Orthorhombic La2Cu5Au from first principles

This crystal was built from LaAu3 (P63/mmc) by replacing 83.3% of the Au by Cu in an ordered pattern.

How was it computed?
Structure relaxed by r2SCAN in a DFT program. Relaxed separately: PBEsol and the machine-learned potential PET-OMat-S.

Computing times, on virtual CPUs of a shared AMD EPYC server
Method | k-points | One run
r2SCAN | 7×7×9 | 1.8 min on 1 CPU
PBEsol | 7×7×9 | 78 s on 1 CPU
PET-OMat-S | n/a | under 1 s on 1 CPU
One run is the wall time to compute the 8-atom cell from scratch, at fixed geometry with those k-points, plus any analysis of its bands, orbitals and charges, which differs between methods.

The density of states is a broadened average over interpolated bands, and can be 20% or more from the value at the Fermi level itself.

Where are the atoms?
data_La2Cu5Au
_symmetry_space_group_name_H-M 'Amm2'
_symmetry_Int_Tables_number 38
_cell_length_a 4.325
_cell_length_b 6.361
_cell_length_c 11.374
_cell_angle_alpha 90
_cell_angle_beta 90
_cell_angle_gamma 90
loop_
_atom_site_label
_atom_site_fract_x
_atom_site_fract_y
_atom_site_fract_z
La1 0 0 0.3305
La2 0.5 0 0.6635
Au1 0 0 0.8582
Cu1 0.5 0 0.1277
Cu2 0.5 0.2986 0.4445
Cu3 0 0.192 0.0655

What does the calculation predict?
Property | r2SCAN | PBEsol | PET-OMat-S
Formation energy (eV/atom) | −0.203 | −0.161 | −0.231
Volume per atom (Å³) | 19.56 | 18.83 | 19.69
Bulk modulus (GPa) | 78 | 83 | 76
Density of states within 0.4 eV of E_F (states/eV per atom) | 0.54 | 0.56 | n/a
Shear modulus (GPa) | 23 | n/a | 22
Debye temperature from elasticity (K) | 205 | n/a | 202

It has no band gap in r2SCAN.

What is known of its stability?
At 0 K, PBEsol finds no imaginary vibration at the zone centre. Its r2SCAN energy of mixing from LaAu3 and LaCu3 in the P63/mmc structure is −9 meV/atom.